Relaxed structures: LiBiTi2O6

Biaxial strain was applied to LiBiTi2O6 in the (0001) plane. Positive strain is tensile. Indices refer to the conventional cell of the ordered crystal (R3). The atoms and the rest of the lattice relaxed, so that the only stress is the imposed one.

LiBiTi2O6 (R3), unstable to distortion according to a learned potential, relaxed in r2SCAN+SOC:
{"group": "R3", "cell": {"a": 5.388, "c": 13.694}, "sites": [["Bi", "3a", 0, 0, 0.2162], ["Li", "3a", 0, 0, 0.6964], ["O", "9b", 0.0081, 0.5672, 0.2567], ["O", "9b", 0.011, 0.4227, 0.7591], ["Ti", "3a", 0, 0, 0.4872], ["Ti", "3a", 0, 0, 0.987]]}

LiBiTi2O6 (R3), -2% biaxial strain in the (0001) plane, relaxed in r2SCAN:
{"group": "R3", "cell": {"a": 5.276, "c": 13.836}, "sites": [["Bi", "3a", 0, 0, 0.7824], ["Li", "3a", 0, 0, 0.3017], ["O", "9b", 0.0754, 0.344, 0.5753], ["O", "9b", 0.1063, 0.7639, 0.077], ["Ti", "3a", 0, 0, 0.0108], ["Ti", "3a", 0, 0, 0.5139]]}

LiBiTi2O6 (R3), -2% biaxial strain in the (0001) plane, relaxed in PBEsol:
{"group": "R3", "cell": {"a": 5.256, "c": 13.777}, "sites": [["Bi", "3a", 0, 0, 0.7812], ["Li", "3a", 0, 0, 0.3002], ["O", "9b", 0.0734, 0.3438, 0.576], ["O", "9b", 0.1066, 0.7637, 0.0774], ["Ti", "3a", 0, 0, 0.0101], ["Ti", "3a", 0, 0, 0.514]]}

LiBiTi2O6 (R3), -2% biaxial strain in the (0001) plane, relaxed in r2SCAN+SOC:
{"group": "R3", "cell": {"a": 5.28, "c": 13.84}, "sites": [["Bi", "3a", 0, 0, 0.7829], ["Li", "3a", 0, 0, 0.3019], ["O", "9b", 0.0761, 0.3442, 0.5751], ["O", "9b", 0.1074, 0.765, 0.077], ["Ti", "3a", 0, 0, 0.011], ["Ti", "3a", 0, 0, 0.5136]]}

LiBiTi2O6 (R3), -1% biaxial strain in the (0001) plane, relaxed in r2SCAN:
{"group": "R3", "cell": {"a": 5.33, "c": 13.755}, "sites": [["Bi", "3a", 0, 0, 0.7827], ["Li", "3a", 0, 0, 0.3024], ["O", "9b", 0.0816, 0.344, 0.5749], ["O", "9b", 0.1057, 0.7639, 0.0769], ["Ti", "3a", 0, 0, 0.0118], ["Ti", "3a", 0, 0, 0.5135]]}

LiBiTi2O6 (R3), -1% biaxial strain in the (0001) plane, relaxed in PBEsol:
{"group": "R3", "cell": {"a": 5.309, "c": 13.685}, "sites": [["Bi", "3a", 0, 0, 0.7813], ["Li", "3a", 0, 0, 0.3007], ["O", "9b", 0.0794, 0.3437, 0.5758], ["O", "9b", 0.1055, 0.7631, 0.0773], ["Ti", "3a", 0, 0, 0.011], ["Ti", "3a", 0, 0, 0.5136]]}

LiBiTi2O6 (R3), -1% biaxial strain in the (0001) plane, relaxed in r2SCAN+SOC:
{"group": "R3", "cell": {"a": 5.334, "c": 13.762}, "sites": [["Bi", "3a", 0, 0, 0.7833], ["Li", "3a", 0, 0, 0.3027], ["O", "9b", 0.0826, 0.3443, 0.5747], ["O", "9b", 0.1072, 0.7652, 0.0768], ["Ti", "3a", 0, 0, 0.012], ["Ti", "3a", 0, 0, 0.5132]]}

LiBiTi2O6 (R3), +1% biaxial strain in the (0001) plane, relaxed in r2SCAN:
{"group": "R3", "cell": {"a": 5.437, "c": 13.622}, "sites": [["Bi", "3a", 0, 0, 0.7837], ["Li", "3a", 0, 0, 0.3042], ["O", "9b", 0.0946, 0.344, 0.574], ["O", "9b", 0.1063, 0.7656, 0.0765], ["Ti", "3a", 0, 0, 0.0137], ["Ti", "3a", 0, 0, 0.5128]]}

LiBiTi2O6 (R3), +1% biaxial strain in the (0001) plane, relaxed in PBEsol:
{"group": "R3", "cell": {"a": 5.416, "c": 13.529}, "sites": [["Bi", "3a", 0, 0, 0.2182], ["Li", "3a", 0, 0, 0.6978], ["O", "9b", 0.0079, 0.5698, 0.2565], ["O", "9b", 0.0103, 0.4251, 0.7583], ["Ti", "3a", 0, 0, 0.487], ["Ti", "3a", 0, 0, 0.9871]]}

LiBiTi2O6 (R3), +1% biaxial strain in the (0001) plane, relaxed in r2SCAN+SOC:
{"group": "R3", "cell": {"a": 5.442, "c": 13.637}, "sites": [["Bi", "3a", 0, 0, 0.2154], ["Li", "3a", 0, 0, 0.6953], ["O", "9b", 0.0076, 0.5656, 0.257], ["O", "9b", 0.0111, 0.4295, 0.7597], ["Ti", "3a", 0, 0, 0.4876], ["Ti", "3a", 0, 0, 0.9859]]}

LiBiTi2O6 (R3), +2% biaxial strain in the (0001) plane, relaxed in r2SCAN:
{"group": "R3", "cell": {"a": 5.491, "c": 13.571}, "sites": [["Bi", "3a", 0, 0, 0.7844], ["Li", "3a", 0, 0, 0.3052], ["O", "9b", 0.1011, 0.344, 0.5734], ["O", "9b", 0.1076, 0.7675, 0.0762], ["Ti", "3a", 0, 0, 0.0148], ["Ti", "3a", 0, 0, 0.5125]]}

LiBiTi2O6 (R3), +2% biaxial strain in the (0001) plane, relaxed in PBEsol:
{"group": "R3", "cell": {"a": 5.47, "c": 13.467}, "sites": [["Bi", "3a", 0, 0, 0.2176], ["Li", "3a", 0, 0, 0.6969], ["O", "9b", 0.0072, 0.5687, 0.2567], ["O", "9b", 0.0102, 0.4312, 0.7587], ["Ti", "3a", 0, 0, 0.4873], ["Ti", "3a", 0, 0, 0.986]]}

LiBiTi2O6 (R3), +2% biaxial strain in the (0001) plane, relaxed in r2SCAN+SOC:
{"group": "R3", "cell": {"a": 5.496, "c": 13.592}, "sites": [["Bi", "3a", 0, 0, 0.7854], ["Li", "3a", 0, 0, 0.3058], ["O", "9b", 0.1033, 0.3444, 0.573], ["O", "9b", 0.1105, 0.7702, 0.0761], ["Ti", "3a", 0, 0, 0.0152], ["Ti", "3a", 0, 0, 0.512]]}

LiBiTi2O6 (R3), +2% biaxial strain in the (0001) plane, other dimensions held, relaxed in r2SCAN (doubtful):
{"group": "R3", "cell": {"a": 5.491, "c": 13.684}, "sites": [["Bi", "3a", 0, 0, 0.7855], ["Li", "3a", 0, 0, 0.3068], ["O", "9b", 0.1028, 0.3439, 0.5729], ["O", "9b", 0.1088, 0.769, 0.0759], ["Ti", "3a", 0, 0, 0.0149], ["Ti", "3a", 0, 0, 0.5124]]}

LiBiTi2O6 (R3), +2% biaxial strain in the (0001) plane, other dimensions held, relaxed in PBEsol:
{"group": "R3", "cell": {"a": 5.47, "c": 13.603}, "sites": [["Bi", "3a", 0, 0, 0.2163], ["Li", "3a", 0, 0, 0.695], ["O", "9b", 0.0069, 0.5674, 0.2572], ["O", "9b", 0.01, 0.4331, 0.7594], ["Ti", "3a", 0, 0, 0.4873], ["Ti", "3a", 0, 0, 0.986]]}

LiBiTi2O6 (R3), +2% biaxial strain in the (0001) plane, other dimensions held, relaxed in r2SCAN+SOC:
{"group": "R3", "cell": {"a": 5.496, "c": 13.694}, "sites": [["Bi", "3a", 0, 0, 0.7864], ["Li", "3a", 0, 0, 0.3072], ["O", "9b", 0.1049, 0.3443, 0.5726], ["O", "9b", 0.1118, 0.7717, 0.0758], ["Ti", "3a", 0, 0, 0.0152], ["Ti", "3a", 0, 0, 0.5118]]}
